Computed properties of NiCuAl (I-4m2)

The starting structure is that of Al2Cu (I4/mmm), with half of the Al replaced by Ni in one ordered arrangement.

Method
VASP relaxed the cell in PBE, with PBE PAW potentials (Al, Ni, Cu), a 500 eV cutoff, Gaussian smearing of 0.1 eV. A copy was also relaxed with the machine-learned potential MACE-MPA-0.

Computing times, on virtual CPUs of a shared server
Method | k-points | One run
PBE (VASP) | 14×14×14 | 85 s on 1 CPU
r2SCAN (VASP) | 14×14×14 | 9.1 min on 2 CPUs
MACE-MPA-0 | n/a | under 1 s on 1 CPU
One run is the wall time to compute the 3-atom cell from scratch, at fixed geometry with those k-points, plus any analysis of its bands, orbitals and charges, which differs between methods.

A machine-learned potential finds that this structure, once disturbed, distorts and gains at least 209 meV per atom. The density of states is a broadened average over interpolated bands, and can be 20% or more from the value at the Fermi level itself. The properties listed below are for a state with no moment on Ni. The Fermi velocity is from interpolated bands, which at times puts it 10 to 20% too low.

Properties
Property | Method and value
Formation energy (eV/atom) | PBE gives 0.016, MACE-MPA-0 gives 0.013
Volume per atom (Å³) | PBE gives 14.41, MACE-MPA-0 gives 14.35
Density of states at E_F (states/eV per atom) | PBE gives 0.55
Mean Fermi velocity (10⁵ m/s) | PBE gives 7.0

It has no band gap in PBE. Local-orbital PBE in the program SIESTA has no result, as it relaxes the crystal to another structure.

Stability
At 0 K, MACE-MPA-0 finds almost no stiffness against one strain.

Structure
data_NiCuAl
_symmetry_space_group_name_H-M 'I-4m2'
_symmetry_Int_Tables_number 119
_cell_length_a 3.98
_cell_length_b 3.98
_cell_length_c 5.46
_cell_angle_alpha 90
_cell_angle_beta 90
_cell_angle_gamma 90
loop_
_atom_site_label
_atom_site_fract_x
_atom_site_fract_y
_atom_site_fract_z
Al1 0 0.5 0.25
Ni1 0.5 0 0.25
Cu1 0 0 0.5